Monoclinic Sb3Se2S2 from first principles

This crystal was derived from Bi3Se2S2 (C2/m) by replacing Bi by Sb.

r2SCAN: meta-GGA DFT (VASP), gave the structure
PBEsol: plane-wave DFT (VASP), relaxed for itself

Computing times, on virtual CPUs of a shared Intel Xeon server
Method | k-points | One run
r2SCAN (VASP) | 9×7×9 | not given
r2SCAN (GPAW) | 9×7×9 | 14 min on 8 CPUs
PBEsol (VASP) | 9×7×9 | not given
SCAN+rVV10 (VASP) | 9×7×9 | not given
One run is the wall time to compute the 7-atom cell from scratch, at fixed geometry with those k-points, plus any analysis of its bands, orbitals and charges, which differs between methods.

A machine-learned potential finds that this structure, once disturbed, distorts and gains at least 32 meV per atom. The formation energy's elemental references include the S8 molecule. The density of states is a broadened average over interpolated bands, and can be 20% or more from the value at the Fermi level itself.

The crystal is monoclinic (C2/m). Its primitive cell in POSCAR format:
Sb3Se2S2
1.0
0 3.8851 0
-3.1997 0 6.2694
8.2466 -1.9425 0.3216
S Se Sb
2 2 3
Direct
0.1517 0.469 0.3033
0.8483 0.531 0.6967
0.3814 0.0334 0.7628
0.6186 0.9666 0.2372
0 0 0
0.2466 0.2642 0.4932
0.7534 0.7358 0.5068

Property | r2SCAN | PBEsol
Formation energy (eV/atom) | −0.125 | −0.152
Volume per atom (Å³) | 29.27 | 27.52
Density of states at E_F (states/eV per atom) | 0.30 | 0.34

It has no band gap in r2SCAN, and the states at the Fermi level are mainly Sb p. The machine-learned potential PET-OMat-S has no result, as it relaxes the crystal to another structure.